Relaxed structures: In2GaAlO6

One point defect at a time was put into In2GaAlO6: O vacancy (next to 1 Al); Ga-on-In antisite; Ga interstitial. The perfect cell has 30 atoms. Its lattice was held, and the atoms relaxed.

A neutral Ga-on-In antisite in In2GaAlO6 (P-6m2), 30-atom cell, relaxed in PBE:
{"group": "P31m", "cell": {"a": 5.762, "c": 12.114}, "sites": [["Al", "3c", 0, 0.3295, 0.0028], ["Ga", "1a", 0, 0, 0.2456], ["Ga", "3c", 0, 0.6691, 0.497], ["In", "1a", 0, 0, 0.7543], ["In", "2b", "1/3", "2/3", 0.2452], ["In", "2b", "1/3", "2/3", 0.7546], ["O", "1a", 0, 0, 0.5051], ["O", "1a", 0, 0, 0.9967], ["O", "2b", "1/3", "2/3", 0.0061], ["O", "2b", "1/3", "2/3", 0.4933], ["O", "3c", 0, 0.3121, 0.1598], ["O", "3c", 0, 0.3355, 0.8455], ["O", "3c", 0, 0.6643, 0.6639], ["O", "3c", 0, 0.6878, 0.3309]]}
